Relaxed structures: Hf2CH

Films of Hf2CH with (10-10) faces were cut to different thicknesses. Each has the bulk's composition, and bare surfaces. Indices refer to the conventional cell of the ordered crystal (R-3m). On the cubic axes of the simpler crystal in which H and C aren't told apart, (10-10) is of the type {211}. The in-plane lattice was held at the bulk's, and all atoms relaxed.

The (10-10) surface of Hf2CH (R-3m), 3.8 Å film, relaxed in PBEsol (GPAW):
16
Lattice="15.4741 0 0 0 3.2793 0 0 0 15.8401" pbc="T T F"
Hf 14.436 1.64 6.119
Hf 2.09 0 6.7
C 13.181 0 6.964
C 3.428 1.64 6.999
H 9.888 1.64 7.225
Hf 5.61 1.64 7.272
H 0.362 1.64 7.44
Hf 11.965 1.64 7.843
Hf 8.667 0 7.997
H 4.796 0 8.4
H 10.745 0 8.615
Hf 15.022 0 8.568
C 1.731 0 8.842
C 7.451 1.64 8.876
Hf 3.068 1.64 9.14
Hf 6.196 0 9.721

The (10-10) surface of Hf2CH (R-3m), 4.7 Å film, relaxed in PBEsol (GPAW):
20
Lattice="15.4741 0 0 0 3.2793 0 0 0 16.7869" pbc="T T F"
H 9.652 1.64 6.168
Hf 14.605 1.64 6.823
Hf 8.564 0 7.092
C 13.109 0 7.075
Hf 5.843 1.64 7.171
Hf 11.539 1.64 7.246
Hf 2.285 0 7.447
C 3.663 1.64 7.388
H 10.269 0 8.069
H 0 1.64 8.393
C 7.737 1.64 8.393
H 5.205 0 8.718
Hf 13.189 0 9.34
C 11.811 1.64 9.399
Hf 3.936 1.64 9.54
Hf 9.632 1.64 9.616
C 2.366 0 9.712
Hf 6.91 0 9.695
Hf 0.869 1.64 9.964
H 5.822 1.64 10.619

The (10-10) surface of Hf2CH (R-3m), 5.7 Å film, relaxed in PBEsol (GPAW):
24
Lattice="15.4741 0 0 0 3.2793 0 0 0 17.7336" pbc="T T F"
C 2.693 1.64 6.626
Hf 6.538 1.64 6.668
Hf 14.172 1.64 6.768
H 10.113 1.64 6.961
Hf 1.559 0 7.257
Hf 8.896 0 7.437
C 12.881 0 7.393
H 5.32 0 7.571
Hf 3.86 1.64 8.39
Hf 11.638 1.64 8.357
C 7.738 1.64 8.472
H 15.358 1.64 8.537
H 10.433 0 9.196
C 2.578 0 9.262
Hf 6.456 0 9.344
Hf 14.152 0 9.377
H 4.996 1.64 10.162
Hf 1.42 1.64 10.296
C 12.909 1.64 10.34
Hf 8.757 1.64 10.476
H 0.203 0 10.773
Hf 11.618 0 10.966
Hf 3.778 0 11.066
C 7.623 0 11.108
